Relaxed structures: ZrTiSn2Te8

Biaxial strain was applied to ZrTiSn2Te8 in the (100) plane. Positive strain is tensile. Indices refer to the conventional cell of the ordered crystal (P2/m). The atoms and the rest of the lattice relaxed, so that the only stress is the imposed one.

ZrTiSn2Te8 (P2/m), -0.8% biaxial strain in the (100) plane, relaxed in PBE+D3(BJ) (GPAW):
{"group": "P2/m", "cell": {"a": 7.343, "b": 3.829, "c": 12.401, "beta": 92.32}, "sites": [["Sn", "1e", 0.5, 0.5, 0], ["Sn", "1h", 0.5, 0.5, 0.5], ["Te", "2m", 0.3048, 0, 0.1356], ["Te", "2m", 0.3218, 0, 0.6427], ["Te", "2n", 0.148, 0.5, 0.8677], ["Te", "2n", 0.1545, 0.5, 0.3574], ["Ti", "1a", 0, 0, 0], ["Zr", "1c", 0, 0, 0.5]]}

ZrTiSn2Te8 (P2/m), +0.8% biaxial strain in the (100) plane, relaxed in PBE+D3(BJ) (GPAW):
{"group": "P2/m", "cell": {"a": 7.259, "b": 3.89, "c": 12.601, "beta": 91.8}, "sites": [["Sn", "1e", 0.5, 0.5, 0], ["Sn", "1h", 0.5, 0.5, 0.5], ["Te", "2m", 0.3055, 0, 0.1341], ["Te", "2m", 0.3224, 0, 0.6407], ["Te", "2n", 0.1473, 0.5, 0.8691], ["Te", "2n", 0.1535, 0.5, 0.3591], ["Ti", "1a", 0, 0, 0], ["Zr", "1c", 0, 0, 0.5]]}

ZrTiSn2Te8 (P2/m), +1.6% biaxial strain in the (100) plane, relaxed in PBE+D3(BJ) (GPAW):
{"group": "P2/m", "cell": {"a": 7.217, "b": 3.921, "c": 12.701, "beta": 91.47}, "sites": [["Sn", "1e", 0.5, 0.5, 0], ["Sn", "1h", 0.5, 0.5, 0.5], ["Te", "2m", 0.3054, 0, 0.1333], ["Te", "2m", 0.3224, 0, 0.6398], ["Te", "2n", 0.1472, 0.5, 0.8698], ["Te", "2n", 0.1533, 0.5, 0.36], ["Ti", "1a", 0, 0, 0], ["Zr", "1c", 0, 0, 0.5]]}

ZrTiSn2Te8 (P2/m), +1.6% biaxial strain in the (100) plane, other dimensions held, relaxed in PBE+D3(BJ) (GPAW):
{"group": "P2/m", "cell": {"a": 7.301, "b": 3.921, "c": 12.701, "beta": 92.11}, "sites": [["Sn", "1e", 0.5, 0.5, 0], ["Sn", "1h", 0.5, 0.5, 0.5], ["Te", "2m", 0.3062, 0, 0.1327], ["Te", "2m", 0.3233, 0, 0.639], ["Te", "2n", 0.1458, 0.5, 0.8706], ["Te", "2n", 0.1521, 0.5, 0.3607], ["Ti", "1a", 0, 0, 0], ["Zr", "1c", 0, 0, 0.5]]}
